Relaxed structures: Cd2SnGeAs4

One point defect at a time was put into Cd2SnGeAs4: Sn vacancy; Cd-on-Sn antisite; Cu interstitial. The perfect cell has 32 atoms. Its lattice was held, and the atoms relaxed.

A neutral Sn vacancy in Cd2SnGeAs4 (I-42m), 32-atom cell, relaxed in r2SCAN:
{"group": "I-4m2", "cell": {"a": 8.351, "c": 24.588}, "sites": [["As", "8i", 0, 0.2323, 0.1897], ["As", "8i", 0, 0.2363, 0.9553], ["As", "8i", 0, 0.2411, 0.6866], ["As", "8i", 0, 0.2649, 0.4381], ["Cd", "16j", 0.2289, 0.2482, 0.8795], ["Ge", "4e", 0, 0, 0.2527], ["Ge", "4f", 0, 0.5, 0.5017], ["Sn", "2b", 0, 0, 0.5], ["Sn", "2c", 0, 0.5, 0.25], ["Sn", "2d", 0, 0.5, 0.75]]}

A neutral Sn vacancy in Cd2SnGeAs4 (I-42m), 32-atom cell, relaxed in PBEsol:
{"group": "I-4m2", "cell": {"a": 8.346, "c": 24.316}, "sites": [["As", "8i", 0, 0.2282, 0.9583], ["As", "8i", 0, 0.231, 0.1893], ["As", "8i", 0, 0.243, 0.6847], ["As", "8i", 0, 0.2648, 0.4367], ["Cd", "16j", 0.2254, 0.2468, 0.8803], ["Ge", "4e", 0, 0, 0.2539], ["Ge", "4f", 0, 0.5, 0.5012], ["Sn", "2b", 0, 0, 0.5], ["Sn", "2c", 0, 0.5, 0.25], ["Sn", "2d", 0, 0.5, 0.75]]}

A neutral Cd-on-Sn antisite in Cd2SnGeAs4 (I-42m), 32-atom cell, relaxed in r2SCAN:
{"group": "I-4m2", "cell": {"a": 8.351, "c": 24.588}, "sites": [["As", "8i", 0, 0.2332, 0.6908], ["As", "8i", 0, 0.2379, 0.1881], ["As", "8i", 0, 0.262, 0.9406], ["As", "8i", 0, 0.2661, 0.4404], ["Cd", "2a", 0, 0, 0], ["Cd", "16j", 0.2458, 0.2535, 0.6242], ["Ge", "4e", 0, 0, 0.2478], ["Ge", "4f", 0, 0.5, 0.5038], ["Sn", "2b", 0, 0, 0.5], ["Sn", "2c", 0, 0.5, 0.25], ["Sn", "2d", 0, 0.5, 0.75]]}

A neutral Cd-on-Sn antisite in Cd2SnGeAs4 (I-42m), 32-atom cell, relaxed in PBEsol:
{"group": "I-4m2", "cell": {"a": 8.346, "c": 24.316}, "sites": [["As", "8i", 0, 0.2334, 0.6899], ["As", "8i", 0, 0.2381, 0.1873], ["As", "8i", 0, 0.2602, 0.9403], ["As", "8i", 0, 0.266, 0.4395], ["Cd", "2a", 0, 0, 0], ["Cd", "16j", 0.2458, 0.2535, 0.6242], ["Ge", "4e", 0, 0, 0.2478], ["Ge", "4f", 0, 0.5, 0.5036], ["Sn", "2b", 0, 0, 0.5], ["Sn", "2c", 0, 0.5, 0.25], ["Sn", "2d", 0, 0.5, 0.75]]}

A neutral Cu interstitial in Cd2SnGeAs4 (I-42m), 32-atom cell, relaxed in r2SCAN:
33
Lattice="-5.9053 -5.9053 0 -5.9053 5.9053 0 0 5.9053 -12.2942" pbc="T T T"
Cu -3.119 5.901 -12.264
Ge -3.034 8.925 -12.289
As -1.64 4.343 -10.852
As -4.419 1.568 -10.778
As -7.542 4.339 -10.774
As -4.46 7.515 -10.83
Cd -5.984 2.949 -9.197
Cd -8.942 5.9 -9.224
Cd -3.051 5.924 -9.205
Cd -6.025 8.879 -9.128
As -7.377 1.388 -7.633
As -10.486 4.528 -7.624
As -4.6 4.518 -7.635
As -7.406 7.277 -7.62
Ge -5.988 -0.003 -6.148
Sn -8.937 2.952 -6.148
Sn -3.046 2.952 -6.148
Ge -5.987 5.909 -6.148
As -7.399 -1.38 -4.675
As -10.493 1.385 -4.67
As -4.605 1.392 -4.662
As -7.374 4.514 -4.665
Cd -6.025 -2.973 -3.144
Cd -8.942 0.005 -3.087
Cd -3.051 -0.018 -3.103
Cd -5.984 2.959 -3.091
As -4.448 -1.599 -1.465
As -7.545 1.562 -1.526
As -4.414 4.342 -1.521
As -1.651 1.552 -1.443
Ge -3.031 -3.021 -0.009
Sn -6.058 0 -0.002
Sn -0.002 -0.001 -0.002

A neutral Cu interstitial in Cd2SnGeAs4 (I-42m), 32-atom cell, relaxed in PBEsol:
33
Lattice="-5.9012 -5.9012 0 -5.9012 5.9012 0 0 5.9012 -12.1581" pbc="T T T"
Ge -3.029 8.917 -12.152
Cu -3.112 5.902 -12.136
As -1.638 4.344 -10.719
As -4.462 7.516 -10.694
As -4.421 1.572 -10.638
As -7.528 4.333 -10.635
Cd -5.982 2.944 -9.082
Cd -8.937 5.894 -9.134
Cd -3.054 5.922 -9.122
Cd -6.028 8.874 -9.02
As -7.38 1.381 -7.567
As -10.475 4.524 -7.56
As -4.59 4.516 -7.57
As -7.407 7.266 -7.553
Ge -5.982 -0.004 -6.08
Sn -8.93 2.95 -6.08
Sn -3.041 2.951 -6.079
Ge -5.981 5.904 -6.079
As -7.398 -1.374 -4.604
As -10.483 1.385 -4.598
As -4.597 1.391 -4.591
As -7.374 4.514 -4.594
Cd -6.025 -2.97 -3.114
Cd -3.052 -0.019 -3.054
Cd -5.983 2.957 -3.065
Cd -8.937 0.007 -3.043
As -4.448 -1.603 -1.464
As -7.532 1.56 -1.527
As -4.415 4.334 -1.525
As -1.648 1.548 -1.44
Ge -3.026 -3.017 -0.009
Sn -6.045 -0.001 -0.001
Sn 0 -0.001 -0.002
